Relaxed structures: ZnAlAsO

In ZnAlAsO, a fraction x of the Zn atoms was replaced by Cd. Every composition used one cell of 16 atoms with 4 of these sites, and the atoms and the lattice relaxed.

ZnAlAsO (Pca21), relaxed in HSE06 (our DFT code):
{"group": "Pca2_1", "cell": {"a": 6.209, "b": 7.138, "c": 5.97}, "sites": [["Al", "4a", 0.044, 0.6682, 0.9643], ["As", "4a", 0.0784, 0.6462, 0.3662], ["O", "4a", 0.0828, 0.1118, 0.3974], ["Zn", "4a", 0.1092, 0.1002, 0.0441]]}

ZnAlAsO (Pca21), relaxed in optPBE-vdW (VASP):
{"group": "Pca2_1", "cell": {"a": 6.305, "b": 7.212, "c": 6.079}, "sites": [["Al", "4a", 0.0445, 0.6688, 0.9668], ["As", "4a", 0.081, 0.6442, 0.3648], ["O", "4a", 0.0834, 0.1125, 0.3978], ["Zn", "4a", 0.1062, 0.1042, 0.0426]]}

ZnAlAsO (Pca21), relaxed in r2SCAN+rVV10 (our DFT code):
{"group": "Pca2_1", "cell": {"a": 6.156, "b": 7.106, "c": 5.944}, "sites": [["Al", "4a", 0.0449, 0.6682, 0.9642], ["As", "4a", 0.075, 0.6482, 0.3667], ["O", "4a", 0.0826, 0.1104, 0.396], ["Zn", "4a", 0.1105, 0.0984, 0.0452]]}

ZnAlAsO (Pca21), relaxed in PBEsol0 (our DFT code):
{"group": "Pca2_1", "cell": {"a": 6.124, "b": 7.1, "c": 5.894}, "sites": [["Al", "4a", 0.0426, 0.6685, 0.9622], ["As", "4a", 0.0756, 0.6482, 0.3674], ["O", "4a", 0.0835, 0.1092, 0.3967], ["Zn", "4a", 0.1105, 0.0972, 0.0457]]}

ZnAlAsO (Pca21), relaxed in LDA (CP2K):
{"group": "Pca2_1", "cell": {"a": 6.095, "b": 7.08, "c": 5.869}, "sites": [["Al", "4a", 0.0421, 0.6701, 0.9619], ["As", "4a", 0.0754, 0.6473, 0.3673], ["O", "4a", 0.0848, 0.1066, 0.3966], ["Zn", "4a", 0.1095, 0.0984, 0.0462]]}

Zn3CdAl4As4O4 (P1), relaxed in PBEsol (our DFT code):
16
Lattice="6.2791 0.0821 -0.0419 0.0946 7.1025 0.1249 -0.0404 0.1045 6.0375" pbc="T T T"
Zn 3.902 6.395 0.321
Cd 0.747 0.62 0.37
As 3.664 2.599 2.217
As 0.536 4.677 2.247
O 3.731 6.404 2.426
O 0.555 0.838 2.648
Al 2.898 4.85 2.841
Al 6.017 2.51 2.854
Zn 2.504 0.815 3.319
Zn 5.628 6.503 3.35
As 5.75 2.723 5.235
As 2.607 4.776 5.255
O 2.744 0.948 5.359
O 5.654 6.402 5.379
Al 3.427 2.543 5.838
Al 0.26 4.824 5.874

Zn3CdAl4As4O4 (P1), relaxed in r2SCAN (our DFT code):
16
Lattice="6.3112 0.0915 -0.0468 0.1061 7.0839 0.1427 -0.0451 0.1186 6.0792" pbc="T T T"
Zn 3.935 6.378 0.308
Cd 0.767 0.605 0.381
As 3.691 2.61 2.234
As 0.541 4.673 2.26
O 3.735 6.374 2.448
O 0.549 0.874 2.676
Al 6.031 2.533 2.903
Al 2.894 4.843 2.88
Zn 2.513 0.839 3.341
Zn 5.659 6.499 3.374
As 5.783 2.733 5.277
As 2.615 4.778 5.29
O 2.774 0.994 5.399
O 5.696 6.374 5.412
Al 3.47 2.567 5.901
Al 0.276 4.809 5.932

Zn3CdAl4As4O4 (P1), relaxed in r2SCAN+rVV10 (our DFT code):
16
Lattice="6.2846 0.0958 -0.0476 0.1109 7.0588 0.1578 -0.0459 0.1315 6.0589" pbc="T T T"
Zn 3.932 6.365 0.331
Cd 0.773 0.574 0.395
As 3.673 2.605 2.232
As 0.536 4.674 2.258
O 3.724 6.368 2.443
O 0.551 0.873 2.672
Al 6.011 2.537 2.895
Al 2.886 4.835 2.875
Zn 2.499 0.838 3.343
Zn 5.629 6.5 3.374
As 5.768 2.723 5.269
As 2.609 4.789 5.28
O 2.759 1.004 5.385
O 5.669 6.371 5.399
Al 3.454 2.577 5.882
Al 0.273 4.798 5.912

ZnCdAl2As2O2 (P21), relaxed in PBEsol (our DFT code):
{"group": "P2_1", "cell": {"a": 6.425, "b": 6.126, "c": 7.084, "beta": 93.7}, "sites": [["Al", "2a", 0.0507, 0.0373, 0.6624], ["Al", "2a", 0.4625, 0.5302, 0.661], ["As", "2a", 0.0959, 0.641, 0.6558], ["As", "2a", 0.4119, 0.1419, 0.6386], ["Cd", "2a", 0.3775, 0.4486, 0.0925], ["O", "2a", 0.0555, 0.6203, 0.12], ["O", "2a", 0.387, 0.0801, 0.122], ["Zn", "2a", 0.0956, 0.9567, 0.1087]]}

ZnCdAl2As2O2 (P21), relaxed in r2SCAN (our DFT code):
{"group": "P2_1", "cell": {"a": 6.454, "b": 6.161, "c": 7.075, "beta": 94.07}, "sites": [["Al", "2a", 0.0559, 0.0358, 0.6618], ["Al", "2a", 0.461, 0.5277, 0.6583], ["As", "2a", 0.0972, 0.6415, 0.655], ["As", "2a", 0.4144, 0.1419, 0.6396], ["Cd", "2a", 0.3737, 0.4486, 0.0895], ["O", "2a", 0.0505, 0.6209, 0.1235], ["O", "2a", 0.3878, 0.0805, 0.1266], ["Zn", "2a", 0.0963, 0.9592, 0.1103]]}

ZnCdAl2As2O2 (P21), relaxed in optPBE-vdW (VASP):
{"group": "P2_1", "cell": {"a": 6.547, "b": 6.264, "c": 7.208, "beta": 93.37}, "sites": [["Al", "2a", 0.0534, 0.0344, 0.6624], ["Al", "2a", 0.4601, 0.5266, 0.6618], ["As", "2a", 0.0976, 0.6425, 0.6505], ["As", "2a", 0.4091, 0.144, 0.6325], ["Cd", "2a", 0.3804, 0.4506, 0.1015], ["O", "2a", 0.052, 0.6184, 0.1233], ["O", "2a", 0.3907, 0.0779, 0.1257], ["Zn", "2a", 0.0942, 0.9616, 0.1124]]}

ZnCdAl2As2O2 (P21), relaxed in r2SCAN+rVV10 (our DFT code):
{"group": "P2_1", "cell": {"a": 6.435, "b": 6.138, "c": 7.041, "beta": 94.41}, "sites": [["Al", "2a", 0.0558, 0.0364, 0.6614], ["Al", "2a", 0.462, 0.5287, 0.6572], ["As", "2a", 0.0977, 0.6414, 0.6571], ["As", "2a", 0.4155, 0.1417, 0.642], ["Cd", "2a", 0.3714, 0.4479, 0.0847], ["O", "2a", 0.0503, 0.6217, 0.1235], ["O", "2a", 0.3861, 0.0812, 0.1261], ["Zn", "2a", 0.0967, 0.957, 0.1097]]}

ZnCdAl2As2O2 (P21), relaxed in PBEsol0 (our DFT code):
{"group": "P2_1", "cell": {"a": 6.393, "b": 6.094, "c": 7.042, "beta": 93.62}, "sites": [["Al", "2a", 0.0516, 0.0375, 0.6621], ["Al", "2a", 0.4619, 0.5302, 0.6595], ["As", "2a", 0.0959, 0.6411, 0.6556], ["As", "2a", 0.4127, 0.1419, 0.64], ["Cd", "2a", 0.3766, 0.4483, 0.0911], ["O", "2a", 0.0552, 0.6191, 0.1209], ["O", "2a", 0.3892, 0.0813, 0.1241], ["Zn", "2a", 0.0981, 0.9566, 0.1076]]}

ZnCdAl2As2O2 (P21), relaxed in LDA (CP2K):
{"group": "P2_1", "cell": {"a": 6.376, "b": 6.081, "c": 7.022, "beta": 93.93}, "sites": [["Al", "2a", 0.0517, 0.0368, 0.6626], ["Al", "2a", 0.4625, 0.5299, 0.6614], ["As", "2a", 0.0964, 0.6411, 0.6559], ["As", "2a", 0.4116, 0.1427, 0.6373], ["Cd", "2a", 0.3772, 0.4493, 0.0926], ["O", "2a", 0.0533, 0.6212, 0.1199], ["O", "2a", 0.3856, 0.0792, 0.122], ["Zn", "2a", 0.0947, 0.9559, 0.1083]]}

ZnCd3Al4As4O4 (P1), relaxed in PBEsol (our DFT code):
16
Lattice="6.4909 -0.1026 0.0519 -0.1183 7.1058 -0.1724 0.0494 -0.1449 6.2465" pbc="T T T"
Zn 0.648 0.779 0.228
Cd 3.844 6.34 0.236
As 3.856 2.437 2.142
As 0.594 4.498 2.125
O 0.485 0.869 2.245
O 3.696 6.106 2.479
Al 6.167 2.256 2.853
Al 2.905 4.556 2.855
Cd 2.468 0.69 3.406
Cd 5.75 6.218 3.387
As 2.638 4.332 5.25
As 5.898 2.198 5.291
O 2.58 0.717 5.681
O 6.048 5.998 5.659
Al 3.535 2.197 6.001
Al 0.317 4.517 5.965

ZnCd3Al4As4O4 (P1), relaxed in r2SCAN (our DFT code):
16
Lattice="6.5176 -0.1137 0.0542 -0.1308 7.0999 -0.1971 0.0514 -0.1658 6.2798" pbc="T T T"
Zn 0.657 0.783 0.212
Cd 3.871 6.342 0.23
As 3.855 2.413 2.138
As 0.589 4.487 2.128
O 0.46 0.888 2.236
O 3.689 6.05 2.482
Al 6.163 2.246 2.857
Al 2.893 4.518 2.873
Cd 2.455 0.656 3.408
Cd 5.751 6.201 3.392
As 5.92 2.169 5.299
As 2.658 4.307 5.269
O 2.601 0.72 5.696
O 6.093 5.935 5.68
Al 3.562 2.182 6.03
Al 0.343 4.484 5.999

CdAlAsO (Pca21), relaxed in PBEsol (our DFT code):
{"group": "Pca2_1", "cell": {"a": 6.572, "b": 7.183, "c": 6.331}, "sites": [["Al", "4a", 0.0485, 0.6575, 0.9686], ["As", "4a", 0.0996, 0.6365, 0.3483], ["Cd", "4a", 0.1047, 0.1149, 0.0488], ["O", "4a", 0.0764, 0.1291, 0.4064]]}

CdAlAsO (Pca21), relaxed in r2SCAN (our DFT code):
{"group": "Pca2_1", "cell": {"a": 6.597, "b": 7.186, "c": 6.363}, "sites": [["Al", "4a", 0.0523, 0.6554, 0.9696], ["As", "4a", 0.0978, 0.6367, 0.3481], ["Cd", "4a", 0.1076, 0.1132, 0.0484], ["O", "4a", 0.0727, 0.1333, 0.4059]]}

CdAlAsO (Pca21), relaxed in optPBE-vdW (VASP):
{"group": "Pca2_1", "cell": {"a": 6.696, "b": 7.332, "c": 6.45}, "sites": [["Al", "4a", 0.0513, 0.6572, 0.9709], ["As", "4a", 0.1006, 0.6316, 0.348], ["Cd", "4a", 0.1036, 0.1183, 0.0453], ["O", "4a", 0.0717, 0.133, 0.4078]]}

CdAlAsO (Pca21), relaxed in r2SCAN+rVV10 (our DFT code):
{"group": "Pca2_1", "cell": {"a": 6.571, "b": 7.145, "c": 6.348}, "sites": [["Al", "4a", 0.052, 0.6548, 0.9688], ["As", "4a", 0.0973, 0.6386, 0.3475], ["Cd", "4a", 0.1089, 0.1116, 0.0501], ["O", "4a", 0.0733, 0.1327, 0.4056]]}

CdAlAsO (Pca21), relaxed in PBEsol0 (our DFT code):
{"group": "Pca2_1", "cell": {"a": 6.539, "b": 7.132, "c": 6.295}, "sites": [["Al", "4a", 0.0494, 0.6565, 0.9683], ["As", "4a", 0.0986, 0.6378, 0.3485], ["Cd", "4a", 0.1068, 0.113, 0.0492], ["O", "4a", 0.0754, 0.1307, 0.406]]}

CdAlAsO (Pca21), relaxed in LDA (CP2K):
{"group": "Pca2_1", "cell": {"a": 6.521, "b": 7.136, "c": 6.287}, "sites": [["Al", "4a", 0.0495, 0.6576, 0.969], ["As", "4a", 0.0995, 0.6352, 0.3479], ["Cd", "4a", 0.1048, 0.1157, 0.0484], ["O", "4a", 0.0752, 0.1295, 0.4067]]}
